Relaxed structures: HgMn3S2Te2

In HgMn3S2Te2, every Mn atom was replaced by Be, Mg, Sn or Pb. Each began in the structure of HgMn3S2Te2, and the atoms and the lattice relaxed within its symmetry.

HgMn3S2Te2 (Cm), spin-polarized, relaxed in r2SCAN:
{"group": "Cm", "cell": {"a": 27.755, "b": 4.247, "c": 7.297, "beta": 94.31}, "sites": [["Hg", "2a", 0.0597, 0.5, 0.1849], ["Hg", "2a", 0.0598, 0, 0.685], ["Mn", "2a", 0.2059, 0.5, 0.5626], ["Mn", "2a", 0.2059, 0, 0.0626], ["Mn", "2a", 0.3132, 0, 0.4349], ["Mn", "2a", 0.3132, 0.5, 0.9349], ["Mn", "2a", 0.4195, 0.5, 0.3161], ["Mn", "2a", 0.4195, 0, 0.8159], ["S", "2a", 0.2262, 0, 0.4045], ["S", "2a", 0.2262, 0.5, 0.9045], ["S", "2a", 0.3336, 0.5, 0.2774], ["S", "2a", 0.3337, 0, 0.7773], ["Te", "2a", 0.1074, 0, 0.0341], ["Te", "2a", 0.1074, 0.5, 0.5339], ["Te", "2a", 0.4594, 0, 0.1607], ["Te", "2a", 0.4594, 0.5, 0.6607]]}

HgMn3S2Te2 (Cm), spin-polarized, relaxed in HSE06:
{"group": "Cm", "cell": {"a": 27.97, "b": 4.289, "c": 7.382, "beta": 94.47}, "sites": [["Hg", "2a", 0.4394, 0, 0.8144], ["Hg", "2a", 0.4396, 0.5, 0.314], ["Mn", "2a", 0.079, 0, 0.6869], ["Mn", "2a", 0.079, 0.5, 0.1867], ["Mn", "2a", 0.187, 0.5, 0.5639], ["Mn", "2a", 0.187, 0, 0.0639], ["Mn", "2a", 0.2956, 0.5, 0.9361], ["Mn", "2a", 0.2957, 0, 0.4362], ["S", "2a", 0.1655, 0, 0.7219], ["S", "2a", 0.1656, 0.5, 0.2218], ["S", "2a", 0.2743, 0.5, 0.5944], ["S", "2a", 0.2743, 0, 0.0945], ["Te", "2a", 0.0393, 0.5, 0.8415], ["Te", "2a", 0.0394, 0, 0.3415], ["Te", "2a", 0.3946, 0.5, 0.9662], ["Te", "2a", 0.3947, 0, 0.4662]]}

HgMn3S2Te2 (Cm), spin-polarized, relaxed in HISS:
{"group": "Cm", "cell": {"a": 27.976, "b": 4.289, "c": 7.393, "beta": 94.6}, "sites": [["Hg", "2a", 0.4392, 0, 0.8136], ["Hg", "2a", 0.4392, 0.5, 0.3146], ["Mn", "2a", 0.0781, 0.5, 0.1877], ["Mn", "2a", 0.0781, 0, 0.6876], ["Mn", "2a", 0.1871, 0.5, 0.5637], ["Mn", "2a", 0.1872, 0, 0.0637], ["Mn", "2a", 0.2964, 0, 0.4354], ["Mn", "2a", 0.2967, 0.5, 0.9355], ["S", "2a", 0.165, 0.5, 0.2217], ["S", "2a", 0.165, 0, 0.7219], ["S", "2a", 0.2745, 0.5, 0.594], ["S", "2a", 0.2746, 0, 0.0937], ["Te", "2a", 0.0386, 0, 0.3421], ["Te", "2a", 0.0386, 0.5, 0.842], ["Te", "2a", 0.3957, 0, 0.4663], ["Te", "2a", 0.3959, 0.5, 0.9665]]}

HgBe3S2Te2 (Cm), relaxed in HSE06:
{"group": "Cm", "cell": {"a": 33.475, "b": 3.546, "c": 5.979, "beta": 94.14}, "sites": [["Be", "2a", 0.2258, 0, 0.8895], ["Be", "2a", 0.2267, 0.5, 0.4019], ["Be", "2a", 0.3082, 0.5, 0.0921], ["Be", "2a", 0.3102, 0, 0.5931], ["Be", "2a", 0.3907, 0, 0.2877], ["Be", "2a", 0.3913, 0.5, 0.7928], ["Hg", "2a", 0.0397, 0.5, 0.6789], ["Hg", "2a", 0.0431, 0, 0.1785], ["S", "2a", 0.2446, 0.5, 0.0682], ["S", "2a", 0.2478, 0, 0.5688], ["S", "2a", 0.3292, 0, 0.2634], ["S", "2a", 0.3298, 0.5, 0.7671], ["Te", "2a", 0.152, 0, 0.8112], ["Te", "2a", 0.1529, 0.5, 0.4221], ["Te", "2a", 0.4286, 0.5, 0.4667], ["Te", "2a", 0.4296, 0, 0.9678]]}

HgBe3S2Te2 (Cm), relaxed in HISS:
{"group": "Cm", "cell": {"a": 32.862, "b": 3.542, "c": 5.963, "beta": 94.34}, "sites": [["Be", "2a", 0.2247, 0, 0.8884], ["Be", "2a", 0.2257, 0.5, 0.4006], ["Be", "2a", 0.3086, 0.5, 0.0922], ["Be", "2a", 0.3106, 0, 0.5933], ["Be", "2a", 0.3925, 0, 0.2896], ["Be", "2a", 0.3931, 0.5, 0.7946], ["Hg", "2a", 0.039, 0.5, 0.6802], ["Hg", "2a", 0.0423, 0, 0.1789], ["S", "2a", 0.2438, 0.5, 0.0671], ["S", "2a", 0.247, 0, 0.5679], ["S", "2a", 0.3298, 0, 0.2639], ["S", "2a", 0.3305, 0.5, 0.7674], ["Te", "2a", 0.1495, 0, 0.807], ["Te", "2a", 0.1504, 0.5, 0.4211], ["Te", "2a", 0.4308, 0.5, 0.4683], ["Te", "2a", 0.4318, 0, 0.9695]]}

HgMg3S2Te2 (Cm), relaxed in PBEsol:
{"group": "Cm", "cell": {"a": 7.438, "b": 4.295, "c": 14.222, "beta": 100.04}, "sites": [["Hg", "2a", 0.1256, 0.5, 0.8784], ["Mg", "2a", 0.125, 0, 0.3746], ["Mg", "2a", 0.3647, 0.5, 0.5937], ["Mg", "2a", 0.3851, 0, 0.155], ["S", "2a", 0.1833, 0, 0.5493], ["S", "2a", 0.4434, 0, 0.3297], ["Te", "2a", 0.1922, 0.5, 0.0761], ["Te", "2a", 0.4306, 0.5, 0.7932]]}

HgMg3S2Te2 (Cm), relaxed in HSE06:
{"group": "Cm", "cell": {"a": 7.464, "b": 4.31, "c": 14.309, "beta": 100.01}, "sites": [["Hg", "2a", 0.3737, 0, 0.1213], ["Mg", "2a", 0.1151, 0.5, 0.8451], ["Mg", "2a", 0.1352, 0, 0.4057], ["Mg", "2a", 0.375, 0.5, 0.625], ["S", "2a", 0.0571, 0.5, 0.6713], ["S", "2a", 0.3171, 0.5, 0.4514], ["Te", "2a", 0.069, 0, 0.2071], ["Te", "2a", 0.3077, 0, 0.9232]]}

HgMg3S2Te2 (Cm), relaxed in HISS:
{"group": "Cm", "cell": {"a": 7.444, "b": 4.298, "c": 14.25, "beta": 100.03}, "sites": [["Hg", "2a", 0.1262, 0.5, 0.8785], ["Mg", "2a", 0.125, 0, 0.375], ["Mg", "2a", 0.365, 0.5, 0.5949], ["Mg", "2a", 0.3847, 0, 0.1543], ["S", "2a", 0.183, 0, 0.5488], ["S", "2a", 0.4428, 0, 0.3284], ["Te", "2a", 0.1921, 0.5, 0.0762], ["Te", "2a", 0.4313, 0.5, 0.7938]]}

HgMg3S2Te2 (Cm), held on the lattice of HgMn3S2Te2, relaxed in PBEsol:
{"group": "Cm", "cell": {"a": 26.733, "b": 4.135, "c": 7.055, "beta": 93.03}, "sites": [["Hg", "2a", 0.4412, 0.5, 0.4935], ["Hg", "2a", 0.4412, 0, 0.9935], ["Mg", "2a", 0.0766, 0, 0.6765], ["Mg", "2a", 0.0766, 0.5, 0.1766], ["Mg", "2a", 0.19, 0, 0.0085], ["Mg", "2a", 0.19, 0.5, 0.5085], ["Mg", "2a", 0.3073, 0, 0.3321], ["Mg", "2a", 0.3073, 0.5, 0.8321], ["S", "2a", 0.165, 0, 0.6694], ["S", "2a", 0.165, 0.5, 0.1694], ["S", "2a", 0.2784, 0, 0.9935], ["S", "2a", 0.2784, 0.5, 0.4935], ["Te", "2a", 0.0307, 0, 0.3323], ["Te", "2a", 0.0307, 0.5, 0.8324], ["Te", "2a", 0.3858, 0, 0.6192], ["Te", "2a", 0.3858, 0.5, 0.1191]]}
